Relaxed structures: HfTiO4

One point defect at a time was put into HfTiO4: O vacancy (next to 1 Hf and 2 Ti); Ti vacancy; Hf vacancy. The perfect cell has 24 atoms. Its lattice was held, and the atoms relaxed.

A neutral O vacancy (next to 1 Hf and 2 Ti) in HfTiO4 (P21212), 24-atom cell, relaxed in PBEsol (VASP):
23
Lattice="-4.6927 5.0623 0 -4.6927 -5.0623 0 4.6927 0 5.6082" pbc="T T T"
Hf -2.354 0.01 0.428
Hf -7.002 -0.013 0.471
O -3.39 -1.692 0.841
O -6.012 1.711 0.813
O -1.313 1.721 0.812
O -3.404 3.379 0.842
O -5.965 -0.872 2.098
O -1.222 -0.868 2.051
O -3.458 0.889 2.074
Ti -2.296 -2.476 2.429
Ti -2.397 2.511 2.393
Ti -4.712 -0.023 3.204
Ti -0.114 -0.023 3.291
O -1.083 -3.427 3.519
O -3.608 -1.641 3.514
O 1.115 -1.641 3.521
O -1.081 1.643 3.49
O 1.067 0.85 4.721
O -1.03 -0.845 4.793
O -3.633 0.783 4.801
O -1.036 4.242 4.774
Hf 0.055 -2.58 5.168
Hf 0.004 2.539 5.15

A neutral Ti vacancy in HfTiO4 (P21212), 24-atom cell, spin-polarized, relaxed in PBEsol (VASP):
23
Lattice="-4.6927 5.0623 0 -4.6927 -5.0623 0 4.6927 0 5.6082" pbc="T T T"
Hf -2.412 -0.089 0.489
Hf -6.974 0.089 0.489
O -3.533 -1.66 0.846
O -5.853 1.66 0.846
O -1.394 1.735 0.813
O -3.299 3.327 0.813
O -1.034 -0.632 1.938
O 1.034 0.632 1.938
O -5.952 -0.928 2.088
O -3.433 0.928 2.088
Ti -2.346 2.531 2.417
Ti -4.693 0 3.138
Ti 0 0 3.326
O 1.073 -1.696 3.537
O -1.073 1.696 3.537
O -1.096 -3.59 3.615
O -3.597 -1.472 3.615
O -1.072 -0.867 4.756
O -3.594 0.811 4.774
O 1.072 0.867 4.756
O -1.099 4.252 4.774
Hf -0.011 -2.579 5.157
Hf 0.011 2.579 5.157

A neutral Hf vacancy in HfTiO4 (P21212), 24-atom cell, spin-polarized, relaxed in PBEsol (VASP):
23
Lattice="-4.6927 5.0623 0 -4.6927 -5.0623 0 4.6927 0 5.6082" pbc="T T T"
Hf -2.346 0 0.525
O -3.376 -1.744 0.788
O -1.317 1.744 0.788
O -5.98 1.955 0.853
O -3.405 3.108 0.853
O -1.293 -0.865 2.125
O -3.399 0.865 2.125
O -3.537 -4.134 2.182
O -5.848 -0.928 2.182
Ti -2.412 -2.723 2.327
Ti -2.28 2.723 2.327
Ti -4.604 0.016 3.212
Ti -0.089 -0.016 3.212
O -1.118 -3.418 3.504
O -3.571 -1.656 3.495
O 1.118 -1.644 3.504
O -1.122 1.657 3.495
O -1.026 -0.798 4.721
O -3.667 0.798 4.721
O 0.921 0.694 4.874
O -0.921 4.368 4.874
Hf 0 2.531 5.041
Hf 0 -2.531 5.112
